Relaxed structures: Zr5Sb3As

In Zr5Sb3As, one Sb atom in 12 was replaced by P, In or Pb. All runs used one cell of 36 atoms, in which the atoms and the lattice relaxed.

Zr5Sb3As (P63/mcm), relaxed in r2SCAN:
{"group": "P6_3/mcm", "cell": {"a": 8.638, "c": 5.937}, "sites": [["As", "2b", 0, 0, 0], ["Sb", "6g", 0, 0.3955, 0.75], ["Zr", "4d", "1/3", "2/3", 0], ["Zr", "6g", 0, 0.263, 0.25]]}

Zr5Sb3As (P63/mcm), relaxed in PBEsol:
{"group": "P6_3/mcm", "cell": {"a": 8.555, "c": 5.858}, "sites": [["As", "2b", 0, 0, 0], ["Sb", "6g", 0, 0.3949, 0.25], ["Zr", "4d", "1/3", "2/3", 0], ["Zr", "6g", 0, 0.2634, 0.75]]}

Zr5Sb3As (P63/mcm), relaxed in HSE06:
{"group": "P6_3/mcm", "cell": {"a": 8.598, "c": 5.897}, "sites": [["As", "2b", 0, 0, 0], ["Sb", "6g", 0, 0.3956, 0.75], ["Zr", "4d", "1/3", "2/3", 0], ["Zr", "6g", 0, 0.2631, 0.25]]}

P substituting for Sb in Zr5Sb3As (P63/mcm), 1 in 12, relaxed in r2SCAN:
{"group": "Amm2", "cell": {"a": 11.832, "b": 14.906, "c": 8.587}, "sites": [["As", "4c", 0.1288, 0, 0.9968], ["As", "4c", 0.3804, 0, 0.0068], ["P", "2b", 0.5, 0, 0.6053], ["Sb", "2a", 0, 0, 0.6044], ["Sb", "4c", 0.2489, 0, 0.395], ["Sb", "4d", 0, 0.1977, 0.1981], ["Sb", "4e", 0.5, 0.1975, 0.1951], ["Sb", "8f", 0.2513, 0.198, 0.8034], ["Zr", "2a", 0, 0, 0.259], ["Zr", "2b", 0.5, 0, 0.2831], ["Zr", "4c", 0.259, 0, 0.7359], ["Zr", "4d", 0, 0.1303, 0.8687], ["Zr", "4e", 0.5, 0.1264, 0.8535], ["Zr", "8f", 0.1259, 0.1664, 0.501], ["Zr", "8f", 0.2522, 0.132, 0.1309], ["Zr", "8f", 0.3775, 0.1621, 0.5018]]}

P substituting for Sb in Zr5Sb3As (P63/mcm), 1 in 12, relaxed in PBEsol:
{"group": "Amm2", "cell": {"a": 11.684, "b": 14.755, "c": 8.502}, "sites": [["As", "4c", 0.1288, 0, 0.9962], ["As", "4c", 0.3805, 0, 0.0077], ["P", "2b", 0.5, 0, 0.6052], ["Sb", "2a", 0, 0, 0.605], ["Sb", "4c", 0.2486, 0, 0.3946], ["Sb", "4d", 0, 0.1974, 0.1979], ["Sb", "4e", 0.5, 0.197, 0.1942], ["Sb", "8f", 0.2514, 0.1979, 0.8036], ["Zr", "2a", 0, 0, 0.2591], ["Zr", "2b", 0.5, 0, 0.2836], ["Zr", "4c", 0.2602, 0, 0.7357], ["Zr", "4d", 0, 0.1307, 0.8687], ["Zr", "4e", 0.5, 0.1264, 0.8531], ["Zr", "8f", 0.1258, 0.1664, 0.5013], ["Zr", "8f", 0.2519, 0.1319, 0.1311], ["Zr", "8f", 0.3775, 0.162, 0.5018]]}

P substituting for Sb in Zr5Sb3As (P63/mcm), 1 in 12, relaxed in HSE06:
{"group": "Amm2", "cell": {"a": 11.752, "b": 14.829, "c": 8.55}, "sites": [["As", "4c", 0.1292, 0, 0.9966], ["As", "4c", 0.3811, 0, 0.0074], ["P", "2b", 0.5, 0, 0.6055], ["Sb", "2a", 0, 0, 0.6043], ["Sb", "4c", 0.249, 0, 0.3952], ["Sb", "4d", 0, 0.1978, 0.1982], ["Sb", "4e", 0.5, 0.1974, 0.1952], ["Sb", "8f", 0.2513, 0.1981, 0.8032], ["Zr", "2a", 0, 0, 0.2589], ["Zr", "2b", 0.5, 0, 0.2839], ["Zr", "4c", 0.2597, 0, 0.7359], ["Zr", "4d", 0, 0.1302, 0.8687], ["Zr", "4e", 0.5, 0.1264, 0.8532], ["Zr", "8f", 0.1258, 0.1664, 0.501], ["Zr", "8f", 0.2523, 0.132, 0.1308], ["Zr", "8f", 0.3774, 0.1623, 0.5016]]}

In substituting for Sb in Zr5Sb3As (P63/mcm), 1 in 12, relaxed in r2SCAN:
{"group": "Amm2", "cell": {"a": 11.895, "b": 14.969, "c": 8.623}, "sites": [["As", "4c", 0.1238, 0, 0.0018], ["As", "4c", 0.3747, 0, 0.9969], ["In", "2b", 0.5, 0, 0.6055], ["Sb", "2a", 0, 0, 0.6045], ["Sb", "4c", 0.2556, 0, 0.3991], ["Sb", "4d", 0, 0.1979, 0.1974], ["Sb", "4e", 0.5, 0.1972, 0.1979], ["Sb", "8f", 0.2501, 0.1978, 0.8014], ["Zr", "2a", 0, 0, 0.2645], ["Zr", "2b", 0.5, 0, 0.258], ["Zr", "4c", 0.2475, 0, 0.7397], ["Zr", "4d", 0, 0.1315, 0.8688], ["Zr", "4e", 0.5, 0.1325, 0.8694], ["Zr", "8f", 0.1248, 0.1663, 0.4991], ["Zr", "8f", 0.2499, 0.1308, 0.131], ["Zr", "8f", 0.3754, 0.1676, 0.4999]]}

In substituting for Sb in Zr5Sb3As (P63/mcm), 1 in 12, relaxed in PBEsol:
{"group": "Amm2", "cell": {"a": 11.735, "b": 14.828, "c": 8.544}, "sites": [["As", "4c", 0.1237, 0, 0.0015], ["As", "4c", 0.3747, 0, 0.9969], ["In", "2b", 0.5, 0, 0.6068], ["Sb", "2a", 0, 0, 0.6051], ["Sb", "4c", 0.255, 0, 0.3981], ["Sb", "4d", 0, 0.1976, 0.197], ["Sb", "4e", 0.5, 0.1969, 0.1978], ["Sb", "8f", 0.2502, 0.1974, 0.8017], ["Zr", "2a", 0, 0, 0.2649], ["Zr", "2b", 0.5, 0, 0.2588], ["Zr", "4c", 0.2471, 0, 0.7388], ["Zr", "4d", 0, 0.1318, 0.8684], ["Zr", "4e", 0.5, 0.1329, 0.8697], ["Zr", "8f", 0.1249, 0.1664, 0.4991], ["Zr", "8f", 0.2498, 0.131, 0.1312], ["Zr", "8f", 0.3754, 0.1676, 0.5]]}

In substituting for Sb in Zr5Sb3As (P63/mcm), 1 in 12, relaxed in HSE06:
{"group": "Amm2", "cell": {"a": 11.823, "b": 14.899, "c": 8.584}, "sites": [["As", "4c", 0.1235, 0, 0.0017], ["As", "4c", 0.3746, 0, 0.9966], ["In", "2b", 0.5, 0, 0.6054], ["Sb", "2a", 0, 0, 0.6043], ["Sb", "4c", 0.2555, 0, 0.3996], ["Sb", "4d", 0, 0.198, 0.1975], ["Sb", "4e", 0.5, 0.1974, 0.1982], ["Sb", "8f", 0.25, 0.198, 0.8012], ["Zr", "2a", 0, 0, 0.2647], ["Zr", "2b", 0.5, 0, 0.2575], ["Zr", "4c", 0.2469, 0, 0.7399], ["Zr", "4d", 0, 0.1316, 0.8686], ["Zr", "4e", 0.5, 0.1327, 0.87], ["Zr", "8f", 0.1247, 0.1663, 0.4991], ["Zr", "8f", 0.2499, 0.1307, 0.1309], ["Zr", "8f", 0.3753, 0.1677, 0.4998]]}

Pb substituting for Sb in Zr5Sb3As (P63/mcm), 1 in 12, relaxed in r2SCAN:
{"group": "Amm2", "cell": {"a": 11.893, "b": 14.974, "c": 8.642}, "sites": [["As", "4c", 0.1236, 0, 0.0017], ["As", "4c", 0.3739, 0, 0.997], ["Pb", "2b", 0.5, 0, 0.6062], ["Sb", "2a", 0, 0, 0.6044], ["Sb", "4c", 0.2522, 0, 0.397], ["Sb", "4d", 0, 0.1979, 0.1977], ["Sb", "4e", 0.5, 0.1975, 0.1983], ["Sb", "8f", 0.25, 0.1976, 0.8016], ["Zr", "2a", 0, 0, 0.2646], ["Zr", "2b", 0.5, 0, 0.2566], ["Zr", "4c", 0.2461, 0, 0.7385], ["Zr", "4d", 0, 0.1316, 0.8686], ["Zr", "4e", 0.5, 0.133, 0.8717], ["Zr", "8f", 0.1248, 0.1667, 0.4995], ["Zr", "8f", 0.2495, 0.1312, 0.1313], ["Zr", "8f", 0.3748, 0.1679, 0.4994]]}

Pb substituting for Sb in Zr5Sb3As (P63/mcm), 1 in 12, relaxed in PBEsol:
{"group": "Amm2", "cell": {"a": 11.731, "b": 14.837, "c": 8.563}, "sites": [["As", "4c", 0.1236, 0, 0.0016], ["As", "4c", 0.374, 0, 0.997], ["Pb", "2b", 0.5, 0, 0.6071], ["Sb", "2a", 0, 0, 0.605], ["Sb", "4c", 0.2519, 0, 0.3963], ["Sb", "4d", 0, 0.1976, 0.1973], ["Sb", "4e", 0.5, 0.1972, 0.1982], ["Sb", "8f", 0.25, 0.1973, 0.8019], ["Zr", "2a", 0, 0, 0.265], ["Zr", "2b", 0.5, 0, 0.2575], ["Zr", "4c", 0.246, 0, 0.7379], ["Zr", "4d", 0, 0.1318, 0.8683], ["Zr", "4e", 0.5, 0.1333, 0.8715], ["Zr", "8f", 0.1248, 0.1667, 0.4994], ["Zr", "8f", 0.2496, 0.1313, 0.1317], ["Zr", "8f", 0.3747, 0.168, 0.4995]]}

Pb substituting for Sb in Zr5Sb3As (P63/mcm), 1 in 12, relaxed in HSE06:
{"group": "Amm2", "cell": {"a": 11.816, "b": 14.907, "c": 8.602}, "sites": [["As", "4c", 0.1234, 0, 0.0017], ["As", "4c", 0.3738, 0, 0.997], ["Pb", "2b", 0.5, 0, 0.6058], ["Sb", "2a", 0, 0, 0.6042], ["Sb", "4c", 0.2521, 0, 0.3974], ["Sb", "4d", 0, 0.198, 0.1978], ["Sb", "4e", 0.5, 0.1975, 0.1984], ["Sb", "8f", 0.25, 0.1977, 0.8014], ["Zr", "2a", 0, 0, 0.2648], ["Zr", "2b", 0.5, 0, 0.2565], ["Zr", "4c", 0.2459, 0, 0.7385], ["Zr", "4d", 0, 0.1317, 0.8685], ["Zr", "4e", 0.5, 0.133, 0.8717], ["Zr", "8f", 0.1248, 0.1667, 0.4994], ["Zr", "8f", 0.2494, 0.1311, 0.1315], ["Zr", "8f", 0.3748, 0.1679, 0.4994]]}
